Relaxed structures: Sc2InGaO6

In Sc2InGaO6, every Sc atom was replaced by Al or Bi. Each began in the structure of Sc2InGaO6, and the atoms and the lattice relaxed within its symmetry.

Al2InGaO6 (P-6m2), held on the lattice of Sc2InGaO6, relaxed in PBEsol (VASP):
{"group": "P-6m2", "cell": {"a": 3.412, "c": 11.868}, "sites": [["Al", "2i", "2/3", "1/3", 0.2364], ["Ga", "1a", 0, 0, 0], ["In", "1d", "1/3", "2/3", 0.5], ["O", "1e", "2/3", "1/3", 0], ["O", "1f", "2/3", "1/3", 0.5], ["O", "2g", 0, 0, 0.1659], ["O", "2h", "1/3", "2/3", 0.3103]]}
